Relaxed structures: Ta2Se

A uniaxial stress strained Ta2Se along [100]. Positive strain is tensile. The atoms and the rest of the lattice relaxed, so that the only stress is the imposed one.

Ta2Se (P4/nmm), relaxed in optB88-vdW (VASP):
{"group": "P4/nmm", "origin": 2, "cell": {"a": 3.394, "c": 10.116}, "sites": [["Se", "2c", 0.25, 0.25, 0.6403], ["Ta", "2c", 0.25, 0.25, 0.2361], ["Ta", "2c", 0.25, 0.25, 0.9249]]}

Ta2Se (P4/nmm), +0.8% uniaxial strain along [100], relaxed in r2SCAN+D3(BJ) (our DFT code):
{"group": "Pmmn", "origin": 2, "cell": {"a": 3.352, "b": 3.39, "c": 9.89}, "sites": [["Se", "2b", 0.25, 0.75, 0.3624], ["Ta", "2b", 0.25, 0.75, 0.0767], ["Ta", "2b", 0.25, 0.75, 0.7587]]}

Ta2Se (P4/nmm), +0.8% uniaxial strain along [100], relaxed in rVV10 (our DFT code):
{"group": "Pmmn", "origin": 2, "cell": {"a": 3.398, "b": 3.437, "c": 10.174}, "sites": [["Se", "2b", 0.25, 0.75, 0.3602], ["Ta", "2b", 0.25, 0.75, 0.0754], ["Ta", "2b", 0.25, 0.75, 0.7638]]}

Ta2Se (P4/nmm), +0.8% uniaxial strain along [100], relaxed in optB88-vdW (VASP):
{"group": "Pmmn", "origin": 2, "cell": {"a": 3.383, "b": 3.421, "c": 10.095}, "sites": [["Se", "2b", 0.25, 0.75, 0.3596], ["Ta", "2b", 0.25, 0.75, 0.0751], ["Ta", "2b", 0.25, 0.75, 0.7638]]}

Ta2Se (P4/nmm), +0.8% uniaxial strain along [100], relaxed in HSE06+D3(BJ) (our DFT code):
{"group": "Pmmn", "origin": 2, "cell": {"a": 3.314, "b": 3.355, "c": 9.324}, "sites": [["Se", "2b", 0.25, 0.75, 0.3813], ["Ta", "2b", 0.25, 0.75, 0.0818], ["Ta", "2b", 0.25, 0.75, 0.741]]}

Ta2Se (P4/nmm), +1.6% uniaxial strain along [100], relaxed in r2SCAN+D3(BJ) (our DFT code):
{"group": "Pmmn", "origin": 2, "cell": {"a": 3.34, "b": 3.417, "c": 9.876}, "sites": [["Se", "2b", 0.25, 0.75, 0.3623], ["Ta", "2b", 0.25, 0.75, 0.0766], ["Ta", "2b", 0.25, 0.75, 0.7587]]}

Ta2Se (P4/nmm), +1.6% uniaxial strain along [100], relaxed in rVV10 (our DFT code):
{"group": "Pmmn", "origin": 2, "cell": {"a": 3.386, "b": 3.464, "c": 10.154}, "sites": [["Se", "2b", 0.25, 0.75, 0.3602], ["Ta", "2b", 0.25, 0.75, 0.0753], ["Ta", "2b", 0.25, 0.75, 0.7638]]}

Ta2Se (P4/nmm), +1.6% uniaxial strain along [100], relaxed in optB88-vdW (VASP):
{"group": "Pmmn", "origin": 2, "cell": {"a": 3.371, "b": 3.449, "c": 10.075}, "sites": [["Se", "2b", 0.25, 0.75, 0.3596], ["Ta", "2b", 0.25, 0.75, 0.0751], ["Ta", "2b", 0.25, 0.75, 0.7637]]}

Ta2Se (P4/nmm), +1.6% uniaxial strain along [100], relaxed in HSE06+D3(BJ) (our DFT code):
{"group": "Pmmn", "origin": 2, "cell": {"a": 3.3, "b": 3.381, "c": 9.31}, "sites": [["Se", "2b", 0.25, 0.75, 0.3813], ["Ta", "2b", 0.25, 0.75, 0.0818], ["Ta", "2b", 0.25, 0.75, 0.7408]]}

Ta2Se (P4/nmm), +2.4% uniaxial strain along [100], relaxed in r2SCAN+D3(BJ) (our DFT code):
{"group": "Pmmn", "origin": 2, "cell": {"a": 3.327, "b": 3.444, "c": 9.864}, "sites": [["Se", "2b", 0.25, 0.75, 0.3621], ["Ta", "2b", 0.25, 0.75, 0.0766], ["Ta", "2b", 0.25, 0.75, 0.7588]]}

Ta2Se (P4/nmm), +2.4% uniaxial strain along [100], relaxed in rVV10 (our DFT code):
{"group": "Pmmn", "origin": 2, "cell": {"a": 3.374, "b": 3.492, "c": 10.136}, "sites": [["Se", "2b", 0.25, 0.75, 0.3601], ["Ta", "2b", 0.25, 0.75, 0.0753], ["Ta", "2b", 0.25, 0.75, 0.7637]]}

Ta2Se (P4/nmm), +2.4% uniaxial strain along [100], relaxed in optB88-vdW (VASP):
{"group": "Pmmn", "origin": 2, "cell": {"a": 3.359, "b": 3.476, "c": 10.058}, "sites": [["Se", "2b", 0.25, 0.75, 0.3595], ["Ta", "2b", 0.25, 0.75, 0.0751], ["Ta", "2b", 0.25, 0.75, 0.7637]]}

Ta2Se (P4/nmm), +2.4% uniaxial strain along [100], relaxed in HSE06+D3(BJ) (our DFT code):
{"group": "Pmmn", "origin": 2, "cell": {"a": 3.283, "b": 3.408, "c": 9.292}, "sites": [["Se", "2b", 0.25, 0.75, 0.3818], ["Ta", "2b", 0.25, 0.75, 0.082], ["Ta", "2b", 0.25, 0.75, 0.7403]]}

Ta2Se (P4/nmm), +2.4% uniaxial strain along [100], other dimensions held, relaxed in r2SCAN+D3(BJ) (our DFT code):
{"group": "Pmmn", "origin": 2, "cell": {"a": 3.364, "b": 3.444, "c": 9.908}, "sites": [["Se", "2b", 0.25, 0.75, 0.3595], ["Ta", "2b", 0.25, 0.75, 0.076], ["Ta", "2b", 0.25, 0.75, 0.7606]]}

Ta2Se (P4/nmm), +2.4% uniaxial strain along [100], other dimensions held, relaxed in rVV10 (our DFT code):
{"group": "Pmmn", "origin": 2, "cell": {"a": 3.41, "b": 3.492, "c": 10.196}, "sites": [["Se", "2b", 0.25, 0.75, 0.3571], ["Ta", "2b", 0.25, 0.75, 0.0746], ["Ta", "2b", 0.25, 0.75, 0.7658]]}

Ta2Se (P4/nmm), +2.4% uniaxial strain along [100], other dimensions held, relaxed in optB88-vdW (VASP):
{"group": "Pmmn", "origin": 2, "cell": {"a": 3.394, "b": 3.476, "c": 10.117}, "sites": [["Se", "2b", 0.25, 0.75, 0.3564], ["Ta", "2b", 0.25, 0.75, 0.0743], ["Ta", "2b", 0.25, 0.75, 0.7658]]}

Ta2Se (P4/nmm), +2.4% uniaxial strain along [100], other dimensions held, relaxed in HSE06+D3(BJ) (our DFT code):
{"group": "Pmmn", "origin": 2, "cell": {"a": 3.328, "b": 3.408, "c": 9.337}, "sites": [["Se", "2b", 0.25, 0.75, 0.3785], ["Ta", "2b", 0.25, 0.75, 0.0809], ["Ta", "2b", 0.25, 0.75, 0.7432]]}
